Crystal record: Y3Sc2SiTe5 (C2/m)

This crystal was modelled from Sc5SiTe5 (C2/m) by replacing 60% of the Sc by Y in an ordered pattern.

How was it computed?
The geometry is from r2SCAN (our DFT code, 500 eV cutoff) under symmetry constraints. Single-point runs followed with the hybrid HSE06 (our DFT code). Values from PBEsol (our DFT code) and the machine-learned potential MACE-MPA-0 follow a separate relaxation.

Computing times, on virtual CPUs of a shared AMD EPYC server
Method | k-points | One run
r2SCAN (our DFT code) | 7×7×5 | 88 s on 2 CPUs
r2SCAN (VASP) | 7×7×5 | not given
PBEsol (our DFT code) | 7×7×5 | 1.8 min on 1 CPU
r2SCAN+SOC (our DFT code) | 7×7×5 | 2.5 min on 6 CPUs
HSE06 (our DFT code) | 7×7×5 | 83 s on 16 CPUs
HISS (our DFT code) | 7×7×5 | 87 s on 16 CPUs
MACE-MPA-0 | n/a | under 1 s on 1 CPU
One run is the wall time to compute the 11-atom cell from scratch, at fixed geometry with those k-points, plus any analysis of its bands, orbitals and charges, which differs between methods.

HSE06 tends to make a metal's bands too wide and its moments too large, so a GGA is often nearer to measurement. The density of states is a broadened average over interpolated bands, and can be 20% or more from the value at the Fermi level itself.

Where are the atoms?
The crystal is monoclinic (C2/m). Its primitive cell in fractional coordinates:
a, b, c = 7.402, 7.402, 8.492 Å; α, β, γ = 107.11°, 107.11°, 47.79°
Si 0.5 0.5 0
Y 0 0 0
Y 0.3435 0.3435 0.6817
Y 0.6565 0.6565 0.3183
Sc 0.3519 0.3519 0.1587
Sc 0.6481 0.6481 0.8413
Te 0.5 0.5 0.5
Te 0.1711 0.1711 0.8402
Te 0.8289 0.8289 0.1598
Te 0.181 0.181 0.3277
Te 0.819 0.819 0.6723

What is known of its stability?
At 0 K, MACE-MPA-0 finds no imaginary vibration at the zone centre. Its r2SCAN energy of mixing from Sc5SiTe5 and Y5SiTe5 in the C2/m structure is +12 meV/atom.

What does the calculation predict?
Property | Method and value
Formation energy (eV/atom) | r2SCAN gives −1.461, PBEsol gives −1.261, MACE-MPA-0 gives −1.265
Volume per atom (Å³) | r2SCAN gives 29.66, PBEsol gives 28.37, MACE-MPA-0 gives 29.95
Bulk modulus (GPa) | MACE-MPA-0 gives 48
Density of states within 0.4 eV of E_F (states/eV per atom) | r2SCAN gives 0.30, HSE06 gives 0.25, PBEsol gives 0.29

It has no band gap in r2SCAN, and the states at the Fermi level are mainly Sc d and Y d. It has none in HSE06 or HISS either.